Y2TiAlO6 (Fm-3m)

This crystal was modelled from La2TiAlO6 (Fm-3m; itself made from LaAlO3 by substitution) by replacing La by Y.

VASP relaxed the cell in PBEsol, with PBE PAW potentials (O, Al, Ti_sv, Y_sv), a 520 eV cutoff, Gaussian smearing of 0.1 eV. A copy was also relaxed with the machine-learned potential SevenNet-0.

Computing times, on virtual CPUs of a shared server
Method | k-points | One run
PBEsol (VASP) | 7×7×7 | 2.7 min on 1 CPU
SevenNet-0 | n/a | under 1 s on 1 CPU
One run is the wall time to compute the 10-atom cell from scratch, at fixed geometry with those k-points, plus any analysis of its bands, orbitals and charges, which differs between methods.

A machine-learned potential finds that this structure, once disturbed, distorts and gains at least 212 meV per atom. The density of states is a broadened average over interpolated bands, and can be 20% or more from the value at the Fermi level itself. In a related crystal, the density of states at E_F still moved on a denser k-mesh. PBEsol often misses the gap of magnetic compounds like this one. The spins were started parallel, and another order may lie lower.

Method | Formation energy (eV/atom) | Spin moment per atom (μB) | Volume per atom (Å³) | Density of states at E_F (states/eV per atom)
PBEsol | −3.190 | 0.04 | 10.64 | 0.41
SevenNet-0 | −3.066 | n/a | 11.01 | n/a

It has no band gap in PBEsol, and the states at the Fermi level are mainly Ti d and Y d.

At 0 K, SevenNet-0 finds it unstable, with imaginary vibration at the zone centre (down to 277i cm⁻¹).

data_Y2TiAlO6
_symmetry_space_group_name_H-M 'Fm-3m'
_symmetry_Int_Tables_number 225
_cell_length_a 7.522
_cell_length_b 7.522
_cell_length_c 7.522
_cell_angle_alpha 90
_cell_angle_beta 90
_cell_angle_gamma 90
loop_
_atom_site_label
_atom_site_fract_x
_atom_site_fract_y
_atom_site_fract_z
O1 0 0 0.256
Al1 0 0 0.5
Ti1 0 0 0
Y1 0.25 0.25 0.25